Hexagonal NbAlN2 from first principles

This crystal was derived from NbVN2 (P-6m2; itself made from NbN by substitution) by replacing V by Al.

VASP relaxed the cell in PBE, with PBE PAW potentials (N, Al, Nb_sv), a 520 eV cutoff, Gaussian smearing of 0.1 eV. A copy was also relaxed with the machine-learned potential PET-MAD-S 1.6.

Computing times, on virtual CPUs of a shared server
Method | k-points | One run
PBE (VASP) | 12×12×2 | 2.5 min on 2 CPUs
MS2 (VASP) | 12×12×2 | 6.8 min on 6 CPUs
HSE06 (VASP) | 7×7×1 | 8 min on 16 CPUs
PET-MAD-S 1.6 | n/a | under 1 s on 1 CPU
One run is the wall time to compute the 12-atom cell from scratch, at fixed geometry with those k-points, plus any analysis of its bands, orbitals and charges, which differs between methods.

A machine-learned potential finds that this structure, once disturbed, distorts and gains at least 193 meV per atom.

The crystal is hexagonal (P-6m2). Its primitive cell in extended XYZ format, in Å:
12
Lattice="2.9257 0 0 -1.4628 2.5337 0 0 0 16.0094" pbc="T T T"
N 0 0 1.274
N 0 0 14.736
N 0 0 6.596
N 0 0 3.779
N 0 0 12.23
N 0 0 9.413
Al 1.463 0.845 2.535
Al 0 1.689 0
Al 1.463 0.845 13.474
Nb 1.463 0.845 8.005
Nb 0 1.689 5.188
Nb 0 1.689 10.821

Nb has 6 N at 2.20 Å; Al has 6 N at 2.10 to 2.12 Å.

Method | Formation energy (eV/atom) | Volume per atom (Å³)
PBE | −0.923 | 9.89
PET-MAD-S 1.6 | −1.144 | 9.72

It has no band gap in PBE.

At 0 K, PET-MAD-S 1.6 finds it unstable, with imaginary vibration at the zone centre (down to 278i cm⁻¹).